Relaxed structures: Sn3Si5Ge8

The Si and Sn atoms of Sn3Si5Ge8 were arranged in different patterns on the sites that they share. All patterns used one cell of 16 atoms with 8 of these sites, and the atoms and the lattice relaxed.

Sn3Si5Ge8 (Cm), Cm order with 54% unlike pairs, relaxed in PBE (GPAW):
{"group": "Cm", "cell": {"a": 13.65, "b": 4.116, "c": 14.261, "beta": 99.92}, "sites": [["Ge", "2a", 0.053, 0, 0.8461], ["Ge", "2a", 0.055, 0.5, 0.0936], ["Ge", "2a", 0.0711, 0, 0.3364], ["Ge", "2a", 0.074, 0.5, 0.6096], ["Ge", "2a", 0.3037, 0.5, 0.4701], ["Ge", "2a", 0.32, 0, 0.7082], ["Ge", "2a", 0.3226, 0.5, 0.9736], ["Ge", "2a", 0.3256, 0, 0.2378], ["Si", "2a", 0.0006, 0.5, 0.7544], ["Si", "2a", 0.0014, 0, 0.0027], ["Si", "2a", 0.0059, 0.5, 0.2513], ["Si", "2a", 0.2521, 0, 0.3804], ["Si", "2a", 0.2548, 0.5, 0.6255], ["Sn", "2a", 0.0034, 0, 0.5031], ["Sn", "2a", 0.2513, 0, 0.8714], ["Sn", "2a", 0.2533, 0.5, 0.1348]]}

Sn3Si5Ge8 (Cm), Cm order with 46% unlike pairs, relaxed in PBE (GPAW):
{"group": "Cm", "cell": {"a": 13.686, "b": 4.122, "c": 14.286, "beta": 100.0}, "sites": [["Ge", "2a", 0.0522, 0, 0.8425], ["Ge", "2a", 0.0544, 0.5, 0.0947], ["Ge", "2a", 0.0569, 0, 0.3473], ["Ge", "2a", 0.071, 0.5, 0.5974], ["Ge", "2a", 0.3182, 0, 0.71], ["Ge", "2a", 0.3221, 0.5, 0.9702], ["Ge", "2a", 0.3246, 0, 0.2271], ["Ge", "2a", 0.3266, 0.5, 0.4863], ["Si", "2a", 0.0003, 0, 0.0015], ["Si", "2a", 0.0029, 0.5, 0.2541], ["Si", "2a", 0.0075, 0, 0.5075], ["Si", "2a", 0.2551, 0.5, 0.628], ["Si", "2a", 0.5, 0, 0.7483], ["Sn", "2a", 0.25, 0, 0.8707], ["Sn", "2a", 0.2514, 0.5, 0.1282], ["Sn", "2a", 0.2547, 0, 0.3855]]}

Sn3Si5Ge8 (Cm), Cm order with 29% unlike pairs, relaxed in PBE (GPAW):
{"group": "Cm", "cell": {"a": 13.619, "b": 4.119, "c": 14.336, "beta": 99.92}, "sites": [["Ge", "2a", 0.0498, 0, 0.3282], ["Ge", "2a", 0.0614, 0.5, 0.6125], ["Ge", "2a", 0.0666, 0.5, 0.0911], ["Ge", "2a", 0.0735, 0, 0.854], ["Ge", "2a", 0.3067, 0.5, 0.4714], ["Ge", "2a", 0.3148, 0, 0.2029], ["Ge", "2a", 0.3195, 0.5, 0.9727], ["Ge", "2a", 0.3294, 0, 0.7432], ["Si", "2a", 0.0052, 0, 0.0028], ["Si", "2a", 0.0102, 0.5, 0.7671], ["Si", "2a", 0.2514, 0.5, 0.1191], ["Si", "2a", 0.2583, 0, 0.8867], ["Si", "2a", 0.4963, 0, 0.2386], ["Sn", "2a", 0.0014, 0, 0.5026], ["Sn", "2a", 0.2462, 0, 0.3654], ["Sn", "2a", 0.2572, 0.5, 0.6408]]}
